Relaxed structures: LaIn2BiSe4

Biaxial strain was applied to LaIn2BiSe4 in the (010) plane. Positive strain is tensile. Indices refer to the conventional cell of the ordered crystal (P2/m). On the hexagonal axes of the simpler crystal in which La and Bi aren't told apart, (010) is of the type {11-20}. The atoms and the rest of the lattice relaxed, so that the only stress is the imposed one.

LaIn2BiSe4 (P2/m), relaxed in PBEsol (VASP):
{"group": "P2/m", "cell": {"a": 7.387, "b": 4.266, "c": 7.796, "beta": 108.53}, "sites": [["Bi", "1e", 0.5, 0.5, 0], ["In", "1f", 0, 0.5, 0.5], ["In", "1g", 0.5, 0, 0.5], ["La", "1a", 0, 0, 0], ["Se", "2m", 0.2583, 0, 0.7722], ["Se", "2n", 0.2421, 0.5, 0.2254]]}

LaIn2BiSe4 (P2/m), relaxed in SOGGA (VASP):
{"group": "P2/m", "cell": {"a": 7.324, "b": 4.246, "c": 7.74, "beta": 108.59}, "sites": [["Bi", "1e", 0.5, 0.5, 0], ["In", "1f", 0, 0.5, 0.5], ["In", "1g", 0.5, 0, 0.5], ["La", "1a", 0, 0, 0], ["Se", "2m", 0.2577, 0, 0.7699], ["Se", "2n", 0.2425, 0.5, 0.2282]]}

LaIn2BiSe4 (P2/m), relaxed in LAK (VASP):
{"group": "P2/m", "cell": {"a": 7.644, "b": 4.418, "c": 8.25, "beta": 108.14}, "sites": [["Bi", "1e", 0.5, 0.5, 0], ["In", "1f", 0, 0.5, 0.5], ["In", "1g", 0.5, 0, 0.5], ["La", "1a", 0, 0, 0], ["Se", "2m", 0.2644, 0, 0.7872], ["Se", "2n", 0.2396, 0.5, 0.2119]]}

LaIn2BiSe4 (P2/m), -2.4% biaxial strain in the (010) plane, relaxed in r2SCAN (VASP):
{"group": "P2/m", "cell": {"a": 7.306, "b": 4.403, "c": 7.77, "beta": 108.42}, "sites": [["Bi", "1e", 0.5, 0.5, 0], ["In", "1f", 0, 0.5, 0.5], ["In", "1g", 0.5, 0, 0.5], ["La", "1a", 0, 0, 0], ["Se", "2m", 0.2622, 0, 0.7747], ["Se", "2n", 0.2395, 0.5, 0.2248]]}

LaIn2BiSe4 (P2/m), -2.4% biaxial strain in the (010) plane, relaxed in PBEsol (VASP):
{"group": "P2/m", "cell": {"a": 7.21, "b": 4.348, "c": 7.609, "beta": 108.53}, "sites": [["Bi", "1e", 0.5, 0.5, 0], ["In", "1f", 0, 0.5, 0.5], ["In", "1g", 0.5, 0, 0.5], ["La", "1a", 0, 0, 0], ["Se", "2m", 0.2591, 0, 0.7685], ["Se", "2n", 0.2392, 0.5, 0.2305]]}

LaIn2BiSe4 (P2/m), -1.2% biaxial strain in the (010) plane, relaxed in r2SCAN (VASP):
{"group": "P2/m", "cell": {"a": 7.396, "b": 4.364, "c": 7.865, "beta": 108.42}, "sites": [["Bi", "1e", 0.5, 0.5, 0], ["In", "1f", 0, 0.5, 0.5], ["In", "1g", 0.5, 0, 0.5], ["La", "1a", 0, 0, 0], ["Se", "2m", 0.2619, 0, 0.7765], ["Se", "2n", 0.2408, 0.5, 0.2223]]}

LaIn2BiSe4 (P2/m), -1.2% biaxial strain in the (010) plane, relaxed in PBEsol (VASP):
{"group": "P2/m", "cell": {"a": 7.299, "b": 4.307, "c": 7.703, "beta": 108.53}, "sites": [["Bi", "1e", 0.5, 0.5, 0], ["In", "1f", 0, 0.5, 0.5], ["In", "1g", 0.5, 0, 0.5], ["La", "1a", 0, 0, 0], ["Se", "2m", 0.2589, 0, 0.7704], ["Se", "2n", 0.2406, 0.5, 0.2282]]}

LaIn2BiSe4 (P2/m), +1.2% biaxial strain in the (010) plane, relaxed in r2SCAN (VASP):
{"group": "P2/m", "cell": {"a": 7.576, "b": 4.293, "c": 8.056, "beta": 108.42}, "sites": [["Bi", "1e", 0.5, 0.5, 0], ["In", "1f", 0, 0.5, 0.5], ["In", "1g", 0.5, 0, 0.5], ["La", "1a", 0, 0, 0], ["Se", "2m", 0.2613, 0, 0.7805], ["Se", "2n", 0.2434, 0.5, 0.2176]]}

LaIn2BiSe4 (P2/m), +1.2% biaxial strain in the (010) plane, relaxed in PBEsol (VASP):
{"group": "P2/m", "cell": {"a": 7.476, "b": 4.23, "c": 7.89, "beta": 108.53}, "sites": [["Bi", "1e", 0.5, 0.5, 0], ["In", "1f", 0, 0.5, 0.5], ["In", "1g", 0.5, 0, 0.5], ["La", "1a", 0, 0, 0], ["Se", "2m", 0.2581, 0, 0.7742], ["Se", "2n", 0.2436, 0.5, 0.223]]}

LaIn2BiSe4 (P2/m), +2.4% biaxial strain in the (010) plane, relaxed in r2SCAN (VASP):
{"group": "P2/m", "cell": {"a": 7.666, "b": 4.261, "c": 8.152, "beta": 108.42}, "sites": [["Bi", "1e", 0.5, 0.5, 0], ["In", "1f", 0, 0.5, 0.5], ["In", "1g", 0.5, 0, 0.5], ["La", "1a", 0, 0, 0], ["Se", "2m", 0.2611, 0, 0.7827], ["Se", "2n", 0.2446, 0.5, 0.2153]]}

LaIn2BiSe4 (P2/m), +2.4% biaxial strain in the (010) plane, relaxed in PBEsol (VASP):
{"group": "P2/m", "cell": {"a": 7.564, "b": 4.196, "c": 7.984, "beta": 108.53}, "sites": [["Bi", "1e", 0.5, 0.5, 0], ["In", "1f", 0, 0.5, 0.5], ["In", "1g", 0.5, 0, 0.5], ["La", "1a", 0, 0, 0], ["Se", "2m", 0.2578, 0, 0.7763], ["Se", "2n", 0.2451, 0.5, 0.2205]]}

LaIn2BiSe4 (P2/m), +2.4% biaxial strain in the (010) plane, relaxed in SOGGA (VASP):
{"group": "P2/m", "cell": {"a": 7.499, "b": 4.173, "c": 7.925, "beta": 108.58}, "sites": [["Bi", "1e", 0.5, 0.5, 0], ["In", "1f", 0, 0.5, 0.5], ["In", "1g", 0.5, 0, 0.5], ["La", "1a", 0, 0, 0], ["Se", "2m", 0.2569, 0, 0.774], ["Se", "2n", 0.2457, 0.5, 0.2226]]}

LaIn2BiSe4 (P2/m), +2.4% biaxial strain in the (010) plane, relaxed in LAK (VASP):
{"group": "P2/m", "cell": {"a": 7.827, "b": 4.352, "c": 8.449, "beta": 108.16}, "sites": [["Bi", "1e", 0.5, 0.5, 0], ["In", "1f", 0, 0.5, 0.5], ["In", "1g", 0.5, 0, 0.5], ["La", "1a", 0, 0, 0], ["Se", "2m", 0.2635, 0, 0.7911], ["Se", "2n", 0.2416, 0.5, 0.2078]]}

LaIn2BiSe4 (P2/m), +2.4% biaxial strain in the (010) plane, other dimensions held, relaxed in r2SCAN (VASP):
{"group": "P2/m", "cell": {"a": 7.666, "b": 4.328, "c": 8.152, "beta": 108.42}, "sites": [["Bi", "1e", 0.5, 0.5, 0], ["In", "1f", 0, 0.5, 0.5], ["In", "1g", 0.5, 0, 0.5], ["La", "1a", 0, 0, 0], ["Se", "2m", 0.2627, 0, 0.7843], ["Se", "2n", 0.2428, 0.5, 0.2139]]}

LaIn2BiSe4 (P2/m), +2.4% biaxial strain in the (010) plane, other dimensions held, relaxed in PBEsol (VASP):
{"group": "P2/m", "cell": {"a": 7.564, "b": 4.266, "c": 7.984, "beta": 108.53}, "sites": [["Bi", "1e", 0.5, 0.5, 0], ["In", "1f", 0, 0.5, 0.5], ["In", "1g", 0.5, 0, 0.5], ["La", "1a", 0, 0, 0], ["Se", "2m", 0.2596, 0, 0.7783], ["Se", "2n", 0.2432, 0.5, 0.2189]]}
